Tetragonal Tb2O2S from first principles

Tb2O2S was modelled from Tb2O2Te (I4/mmm) by replacing Te by S.

How was it computed?
The geometry is from PBEsol (VASP, 520 eV cutoff) under symmetry constraints. Single-point runs followed with the hybrid PBE0 (VASP). Values from the machine-learned potential SevenNet-l3i5 follow a separate relaxation.

Computing times, on virtual CPUs of a shared AMD EPYC server
Method | k-points | One run
PBEsol (VASP) | 7×7×7 | 4.2 min on 8 CPUs
r2SCAN (VASP) | 7×7×7 | 8.6 min on 16 CPUs
PBE0 (VASP) | 4×4×4 | 35 min on 16 CPUs
SevenNet-l3i5 | n/a | under 1 s on 1 CPU
One run is the wall time to compute the 5-atom cell from scratch, at fixed geometry with those k-points, plus any analysis of its bands, orbitals and charges, which differs between methods.

A machine-learned potential finds that this structure, once disturbed, distorts and gains at least 51 meV per atom. The formation energy's elemental references include the S8 molecule. PBEsol: Without U the 4f levels lie too near the Fermi level. PBE0: An open 4f shell can settle in one of several states. PBE0 is a global hybrid on PBE. PBE0 typically makes a semiconductor's gap 0.5 eV too wide. The spins were started parallel, and another order may lie lower.

What does the calculation predict?
Method | Band gap (eV) | Formation energy (eV/atom) | Spin moment per atom (μB) | Volume per atom (Å³)
PBEsol | 0.00 | −3.075 | 2.40 | 16.36
PBE0 | 3.99 | n/a | 2.40 | n/a
SevenNet-l3i5 | n/a | −3.070 | n/a | 17.40

It has no band gap in PBEsol.

What has been measured?
A sample of this composition has been made, with a cell that fits P-3m1 (Ferrenti et al., 2026).

What is known of its stability?
At 0 K, SevenNet-l3i5 finds it unstable against strain.

Where are the atoms?
{"space_group": "I4/mmm (No. 139)", "abc_angstrom": [3.73, 3.73, 11.756], "angles": [90, 90, 90], "sites": [["O", "4d", 0, 0.5, 0.25], ["S", "2a", 0, 0, 0], ["Tb", "4e", 0, 0, 0.3506]]}